Computed properties of In4As3Br3 (P2/m)

The starting structure is that of In2Se3 (C2/m), with Se replaced by equal parts of As and Br in one ordered arrangement.

The geometry is from PBE+D3(BJ) (420 eV cutoff) under symmetry constraints.

Computing times, on virtual CPUs of a shared Intel Xeon (Granite Rapids) server
Method | k-points | One run
PBE+D3(BJ) | 8×5×4 | 2.7 min on 1 CPU
r2SCAN+D3(BJ)-ATM+SOC | 8×5×4 | 8.3 min on 4 CPUs
One run is the wall time to compute the 10-atom cell from scratch, at fixed geometry with those k-points, plus any analysis of its bands, orbitals and charges, which differs between methods.

A machine-learned potential finds that this structure, once disturbed, distorts and gains at least 14 meV per atom. The density of states is a broadened average over interpolated bands, and can be 20% or more from the value at the Fermi level itself. The formation energy's elemental references include the Br2 molecule.

The crystal is monoclinic (P2/m). Its primitive cell in extended XYZ format, in Å:
10
Lattice="4.3141 0.0011 0.0058 -0.0016 6.9899 -0.1246 -0.0124 -0.1771 9.2167" pbc="T T T"
As -0.009 3.988 5.65
As 2.156 3.495 -0.059
As -0.005 2.824 3.442
Br 0 0 0
Br 2.152 6.115 2.902
Br 2.149 0.699 6.196
In -0.003 4.624 1.431
In 2.147 5.051 6.859
In 2.154 1.762 2.239
In -0.011 2.189 7.661

Method | Formation energy (eV/atom) | Volume per atom (Å³) | Density of states at E_F (states/eV per atom)
PBE+D3(BJ) | −0.375 | 27.78 | 0.33

It has no band gap in PBE+D3(BJ).